Relaxed structures: CdHgSTe

In CdHgSTe, every Cd atom was replaced by Zn or Pb. Each began in the structure of CdHgSTe, and the atoms and the lattice relaxed within its symmetry.

CdHgSTe (P3m1), relaxed in PBE (VASP):
{"group": "P3m1", "cell": {"a": 4.465, "c": 7.303}, "sites": [["Cd", "1a", 0, 0, 0.0258], ["Hg", "1b", "1/3", "2/3", 0.4805], ["S", "1a", 0, 0, 0.376], ["Te", "1b", "1/3", "2/3", 0.8716]]}

ZnHgSTe (P3m1), relaxed in PBE (VASP):
{"group": "P3m1", "cell": {"a": 4.308, "c": 7.015}, "sites": [["Hg", "1b", "1/3", "2/3", 0.4846], ["S", "1a", 0, 0, 0.3576], ["Te", "1b", "1/3", "2/3", 0.8885], ["Zn", "1a", 0, 0, 0.0233]]}

PbHgSTe (P3m1), unstable to distortion according to a learned potential, relaxed in PBE (VASP):
{"group": "P3m1", "cell": {"a": 4.34, "c": 8.802}, "sites": [["Hg", "1b", "1/3", "2/3", 0.4806], ["Pb", "1a", 0, 0, 0.028], ["S", "1a", 0, 0, 0.4124], ["Te", "1b", "1/3", "2/3", 0.833]]}

PbHgSTe (P3m1), held on the lattice of CdHgSTe, relaxed in PBE (VASP):
{"group": "P3m1", "cell": {"a": 4.465, "c": 7.304}, "sites": [["Hg", "1b", "1/3", "2/3", 0.4317], ["Pb", "1a", 0, 0, 0.0418], ["S", "1a", 0, 0, 0.4471], ["Te", "1b", "1/3", "2/3", 0.8334]]}
